Relaxed structures: CdAl2Se4

In CdAl2Se4, one Al atom in 10 (site 1 of 2) was replaced by Mg or Ga. All runs used one cell of 35 atoms, in which the atoms and the lattice relaxed.

Mg substituting for Al (site 1 of 2) in CdAl2Se4 (I-4), 1 in 10, relaxed in r2SCAN (VASP):
{"group": "I-4", "cell": {"a": 12.961, "c": 10.903}, "sites": [["Al", "2b", 0, 0, 0.5], ["Al", "8g", 0.102, 0.1973, 0.2491], ["Al", "8g", 0.1034, 0.7012, 0.0056], ["Cd", "2a", 0, 0, 0], ["Cd", "8g", 0.0987, 0.6999, 0.4957], ["Mg", "2d", 0, 0.5, 0.75], ["Se", "8g", 0.0378, 0.3442, 0.1391], ["Se", "8g", 0.0458, 0.8635, 0.3615], ["Se", "8g", 0.0526, 0.8367, 0.867], ["Se", "8g", 0.0654, 0.3463, 0.6259], ["Se", "8g", 0.2425, 0.751, 0.1405]]}

Mg substituting for Al (site 1 of 2) in CdAl2Se4 (I-4), 1 in 10, relaxed in PBEsol (VASP):
{"group": "I-4", "cell": {"a": 12.77, "c": 10.866}, "sites": [["Al", "2b", 0, 0, 0.5], ["Al", "8g", 0.1019, 0.1976, 0.2491], ["Al", "8g", 0.1038, 0.7005, 0.0047], ["Cd", "2a", 0, 0, 0], ["Cd", "8g", 0.0987, 0.7, 0.4968], ["Mg", "2d", 0, 0.5, 0.75], ["Se", "8g", 0.0374, 0.3492, 0.141], ["Se", "8g", 0.0479, 0.8362, 0.8642], ["Se", "8g", 0.0509, 0.8637, 0.3589], ["Se", "8g", 0.0661, 0.3401, 0.6302], ["Se", "8g", 0.2416, 0.7557, 0.1431]]}

Mg substituting for Al (site 1 of 2) in CdAl2Se4 (I-4), 1 in 10, relaxed in LDA (CP2K):
{"group": "I-4", "cell": {"a": 12.617, "c": 10.793}, "sites": [["Al", "2b", 0, 0, 0.5], ["Al", "8g", 0.1018, 0.1979, 0.249], ["Al", "8g", 0.1037, 0.7006, 0.0043], ["Cd", "2a", 0, 0, 0], ["Cd", "8g", 0.0987, 0.6998, 0.4976], ["Mg", "2d", 0, 0.5, 0.75], ["Se", "8g", 0.0369, 0.3507, 0.1415], ["Se", "8g", 0.0466, 0.8359, 0.863], ["Se", "8g", 0.0521, 0.8639, 0.3583], ["Se", "8g", 0.0671, 0.3375, 0.6315], ["Se", "8g", 0.2408, 0.7568, 0.144]]}

Ga substituting for Al (site 1 of 2) in CdAl2Se4 (I-4), 1 in 10, relaxed in r2SCAN (VASP):
{"group": "I-4", "cell": {"a": 13.014, "c": 10.77}, "sites": [["Al", "2b", 0, 0, 0.5], ["Al", "8g", 0.1001, 0.1997, 0.2499], ["Al", "8g", 0.1001, 0.7, 0.0004], ["Cd", "2a", 0, 0, 0], ["Cd", "8g", 0.0998, 0.7, 0.4994], ["Ga", "2d", 0, 0.5, 0.75], ["Se", "8g", 0.0382, 0.346, 0.1368], ["Se", "8g", 0.0461, 0.862, 0.3631], ["Se", "8g", 0.0538, 0.8381, 0.8637], ["Se", "8g", 0.0621, 0.3523, 0.636], ["Se", "8g", 0.2386, 0.746, 0.1364]]}

Ga substituting for Al (site 1 of 2) in CdAl2Se4 (I-4), 1 in 10, relaxed in PBEsol (VASP):
{"group": "I-4", "cell": {"a": 12.837, "c": 10.75}, "sites": [["Al", "2b", 0, 0, 0.5], ["Al", "8g", 0.1001, 0.1997, 0.2499], ["Al", "8g", 0.1001, 0.6999, 0.0004], ["Cd", "2a", 0, 0, 0], ["Cd", "8g", 0.0997, 0.7, 0.4993], ["Ga", "2d", 0, 0.5, 0.75], ["Se", "8g", 0.0379, 0.3505, 0.1394], ["Se", "8g", 0.0492, 0.8377, 0.8612], ["Se", "8g", 0.0508, 0.8624, 0.3605], ["Se", "8g", 0.0623, 0.3482, 0.6385], ["Se", "8g", 0.2384, 0.7506, 0.1389]]}

Ga substituting for Al (site 1 of 2) in CdAl2Se4 (I-4), 1 in 10, relaxed in LDA (CP2K):
{"group": "I-4", "cell": {"a": 12.676, "c": 10.686}, "sites": [["Al", "2b", 0, 0, 0.5], ["Al", "8g", 0.1, 0.1997, 0.2498], ["Al", "8g", 0.1002, 0.6999, 0.0004], ["Cd", "2a", 0, 0, 0], ["Cd", "8g", 0.0998, 0.7, 0.4993], ["Ga", "2d", 0, 0.5, 0.75], ["Se", "8g", 0.0374, 0.3519, 0.1402], ["Se", "8g", 0.0479, 0.8372, 0.8604], ["Se", "8g", 0.0521, 0.8629, 0.3597], ["Se", "8g", 0.0628, 0.3465, 0.6392], ["Se", "8g", 0.2379, 0.7519, 0.1398]]}
